Computed properties of Sr2In6Ge (P-3m1)

Sr2In6Ge was modelled from Sr2In6Sn (P-3m1) by replacing Sn by Ge.

We optimised the atoms and lattice with plane-wave r2SCAN in our DFT code, keeping the symmetry. For comparison we relaxed it with the hybrid HSE06 (our DFT code), PBEsol (our DFT code) and the machine-learned potential MACE-MPA-0.

Computing times, on virtual CPUs of a shared AMD EPYC server
Method | k-points | One run
r2SCAN (our DFT code) | 6×6×5 | 64 s on 1 CPU
PBEsol (our DFT code) | 6×6×5 | 34 s on 1 CPU
MS-PBEl (VASP) | 6×6×5 | not given
r2SCAN+SOC (our DFT code) | 6×6×5 | 64 s on 2 CPUs
HSE06 (our DFT code) | 6×6×5 | 38 s on 8 CPUs
MACE-MPA-0 | n/a | under 1 s on 1 CPU
One run is the wall time to compute the 9-atom cell from scratch, at fixed geometry with those k-points, plus any analysis of its bands, orbitals and charges, which differs between methods.

HSE06 tends to make a metal's bands too wide and its moments too large, so a GGA is often nearer to measurement. The density of states is a broadened average over interpolated bands, and can be 20% or more from the value at the Fermi level itself.

data_Sr2In6Ge
_symmetry_space_group_name_H-M 'P-3m1'
_symmetry_Int_Tables_number 164
_cell_length_a 6.684
_cell_length_b 6.684
_cell_length_c 6.431
_cell_angle_alpha 90
_cell_angle_beta 90
_cell_angle_gamma 120
loop_
_atom_site_label
_atom_site_fract_x
_atom_site_fract_y
_atom_site_fract_z
Sr1 0.3333 0.6667 0.1444
In1 0.3527 0.1764 0.3253
Ge1 0 0 0

At 0 K, PBEsol finds no imaginary vibration at the zone centre, though MACE-MPA-0 finds a vibration that is very soft or unstable.

Property | r2SCAN | HSE06 | PBEsol | MACE-MPA-0
Formation energy (eV/atom) | −0.361 | −0.304 | −0.316 | −0.285
Volume per atom (Å³) | 27.65 | 27.90 | 26.79 | 28.49
Bulk modulus (GPa) | 42 | 40 | 43 | 34
Density of states at E_F (states/eV per atom) | 0.45 | 0.43 | 0.47 | n/a
Shear modulus (GPa) | 18 | 18 | 18 | 8
Debye temperature from elasticity (K) | 187 | 186 | 187 | 124
Highest phonon at Γ (cm⁻¹) | n/a | n/a | 162 | 128

It has no band gap in r2SCAN. It has none in HSE06 either.